Crystal record: K2RbAs (Fm-3m)

This crystal was derived from Rb3Bi (Fm-3m) by replacing 66.7% of the Rb by K in an ordered pattern, then replacing Bi by As.

Method
The geometry is from PBE (GPAW, 550 eV cutoff) under symmetry constraints. Single-point runs followed with G0W0@PBE (VASP). Values from the machine-learned potential PET-MAD-S 1.6+D3(BJ) follow a separate relaxation.

Computing times, on virtual CPUs of a shared Intel Xeon (Granite Rapids) server
Method | k-points | One run
PBE (GPAW) | 6×6×6 | 37 s on 2 CPUs
r2SCAN (our DFT code) | 6×6×6 | not given
HSE06@PBE (GPAW) | 3×3×3 | 30 s on 1 CPU
G0W0@PBE (VASP) | 3×3×3 | not given
PET-MAD-S 1.6+D3(BJ) | n/a | under 1 s on 1 CPU
One run is the wall time to compute the 4-atom cell from scratch, at fixed geometry with those k-points, plus any analysis of its bands, orbitals and charges, which differs between methods.

The G0W0@PBE gap is rough, as its k-mesh is coarse.

Structure
data_K2RbAs
_symmetry_space_group_name_H-M 'Fm-3m'
_symmetry_Int_Tables_number 225
_cell_length_a 8.291
_cell_length_b 8.291
_cell_length_c 8.291
_cell_angle_alpha 90
_cell_angle_beta 90
_cell_angle_gamma 90
loop_
_atom_site_label
_atom_site_fract_x
_atom_site_fract_y
_atom_site_fract_z
K1 0.25 0.25 0.25
Rb1 0 0 0.5
As1 0 0 0

Properties
Band gap (eV): PBE gives 0.52, G0W0@PBE gives 1.08
Formation energy (eV/atom): PBE gives −0.277, PET-MAD-S 1.6+D3(BJ) gives −0.487
Volume per atom (Å³): PBE gives 35.62, PET-MAD-S 1.6+D3(BJ) gives 32.78
Bulk modulus (GPa): PBE gives 14, PET-MAD-S 1.6+D3(BJ) gives 19
Harmonic-mean electron mass (m_e): PBE gives 0.093
Shear modulus (GPa): PBE gives 7, PET-MAD-S 1.6+D3(BJ) gives 7

In PBE the gap is direct; the valence edge is mainly As p; the conduction edge is mainly As s, Rb s and K s.

Stability
At 0 K, PBE finds no imaginary vibration at the zone centre, though PET-MAD-S 1.6+D3(BJ) finds it unstable, with imaginary vibration in a supercell of 32 atoms (down to 26i cm⁻¹).